Relaxed structures: Ba2TlSbO6

In Ba2TlSbO6, every Tl atom was replaced by In or La. Each began in the structure of Ba2TlSbO6, and the atoms and the lattice relaxed within its symmetry.

Ba2TlSbO6 (P4/mmm), unstable to distortion according to a learned potential, relaxed in PBEsol (VASP):
{"group": "P4/mmm", "cell": {"a": 4.188, "c": 8.59}, "sites": [["Ba", "2h", 0.5, 0.5, 0.2406], ["O", "2e", 0, 0.5, 0.5], ["O", "2f", 0, 0.5, 0], ["O", "2g", 0, 0, 0.2749], ["Sb", "1b", 0, 0, 0.5], ["Tl", "1a", 0, 0, 0]]}

Ba2TlSbO6 (P4/mmm), unstable to distortion according to a learned potential, relaxed in r2SCAN-L (VASP):
{"group": "P4/mmm", "cell": {"a": 4.213, "c": 8.641}, "sites": [["Ba", "2h", 0.5, 0.5, 0.2413], ["O", "2e", 0, 0.5, 0.5], ["O", "2f", 0, 0.5, 0], ["O", "2g", 0, 0, 0.2771], ["Sb", "1b", 0, 0, 0.5], ["Tl", "1a", 0, 0, 0]]}

Ba2InSbO6 (P4/mmm), relaxed in r2SCAN-L (VASP):
{"group": "P4/mmm", "cell": {"a": 4.154, "c": 8.44}, "sites": [["Ba", "2h", 0.5, 0.5, 0.2353], ["In", "1a", 0, 0, 0], ["O", "2e", 0, 0.5, 0.5], ["O", "2f", 0, 0.5, 0], ["O", "2g", 0, 0, 0.2714], ["Sb", "1b", 0, 0, 0.5]]}

Ba2LaSbO6 (P4/mmm), unstable to distortion according to a learned potential, relaxed in PBEsol (VASP):
{"group": "P4/mmm", "cell": {"a": 4.378, "c": 8.638}, "sites": [["Ba", "2h", 0.5, 0.5, 0.2505], ["La", "1a", 0, 0, 0], ["O", "2e", 0, 0.5, 0.5], ["O", "2f", 0, 0.5, 0], ["O", "2g", 0, 0, 0.2767], ["Sb", "1b", 0, 0, 0.5]]}

Ba2LaSbO6 (P4/mmm), unstable to distortion according to a learned potential, relaxed in r2SCAN-L (VASP):
{"group": "P4/mmm", "cell": {"a": 4.409, "c": 8.674}, "sites": [["Ba", "2h", 0.5, 0.5, 0.2495], ["La", "1a", 0, 0, 0], ["O", "2e", 0, 0.5, 0.5], ["O", "2f", 0, 0.5, 0], ["O", "2g", 0, 0, 0.2794], ["Sb", "1b", 0, 0, 0.5]]}

Ba2LaSbO6 (P4/mmm), held on the lattice of Ba2TlSbO6, relaxed in r2SCAN (VASP):
{"group": "P4/mmm", "cell": {"a": 4.198, "c": 8.639}, "sites": [["Ba", "2h", 0.5, 0.5, 0.2473], ["La", "1a", 0, 0, 0], ["O", "2e", 0, 0.5, 0.5], ["O", "2f", 0, 0.5, 0], ["O", "2g", 0, 0, 0.2793], ["Sb", "1b", 0, 0, 0.5]]}

Ba2LaSbO6 (P4/mmm), held on the lattice of Ba2TlSbO6, relaxed in PBEsol (VASP):
{"group": "P4/mmm", "cell": {"a": 4.188, "c": 8.587}, "sites": [["Ba", "2h", 0.5, 0.5, 0.2495], ["La", "1a", 0, 0, 0], ["O", "2e", 0, 0.5, 0.5], ["O", "2f", 0, 0.5, 0], ["O", "2g", 0, 0, 0.275], ["Sb", "1b", 0, 0, 0.5]]}

Ba2LaSbO6 (P4/mmm), held on the lattice of Ba2TlSbO6, relaxed in r2SCAN-L (VASP):
{"group": "P4/mmm", "cell": {"a": 4.213, "c": 8.641}, "sites": [["Ba", "2h", 0.5, 0.5, 0.2485], ["La", "1a", 0, 0, 0], ["O", "2e", 0, 0.5, 0.5], ["O", "2f", 0, 0.5, 0], ["O", "2g", 0, 0, 0.278], ["Sb", "1b", 0, 0, 0.5]]}
